Relaxed structures: AuHgSn8

A uniaxial stress strained AuHgSn8 along [100]. Positive strain is tensile. Indices refer to the conventional cell of the ordered crystal (C222). The atoms and the rest of the lattice relaxed, so that the only stress is the imposed one.

AuHgSn8 (C222), -1.6% uniaxial strain along [100], relaxed in PBE (VASP):
{"group": "C222", "cell": {"a": 6.646, "b": 12.12, "c": 6.747}, "sites": [["Au", "2c", 0, 0.5, 0.5], ["Hg", "2a", 0, 0, 0], ["Sn", "8l", 0.1493, 0.3645, 0.1763], ["Sn", "8l", 0.1667, 0.1322, 0.659]]}

AuHgSn8 (C222), -0.8% uniaxial strain along [100], relaxed in PBE (VASP):
{"group": "C222", "cell": {"a": 6.7, "b": 12.067, "c": 6.735}, "sites": [["Au", "2c", 0, 0.5, 0.5], ["Hg", "2a", 0, 0, 0], ["Sn", "8l", 0.1496, 0.365, 0.1752], ["Sn", "8l", 0.167, 0.1318, 0.6579]]}

AuHgSn8 (C222), +0.8% uniaxial strain along [100], relaxed in PBE (VASP):
{"group": "C222", "cell": {"a": 6.809, "b": 11.997, "c": 6.704}, "sites": [["Au", "2c", 0, 0.5, 0.5], ["Hg", "2a", 0, 0, 0], ["Sn", "8l", 0.1498, 0.3654, 0.1739], ["Sn", "8l", 0.1676, 0.1312, 0.6566]]}

AuHgSn8 (C222), +1.6% uniaxial strain along [100], relaxed in PBE (VASP):
{"group": "C222", "cell": {"a": 6.863, "b": 11.954, "c": 6.695}, "sites": [["Au", "2c", 0, 0.5, 0.5], ["Hg", "2a", 0, 0, 0], ["Sn", "8l", 0.1498, 0.3657, 0.1733], ["Sn", "8l", 0.1678, 0.1309, 0.656]]}

AuHgSn8 (C222), +1.6% uniaxial strain along [100], other dimensions held, relaxed in PBE (VASP):
{"group": "C222", "cell": {"a": 6.863, "b": 12.035, "c": 6.716}, "sites": [["Au", "2c", 0, 0.5, 0.5], ["Hg", "2a", 0, 0, 0], ["Sn", "8l", 0.1502, 0.3658, 0.1736], ["Sn", "8l", 0.1685, 0.1308, 0.6558]]}
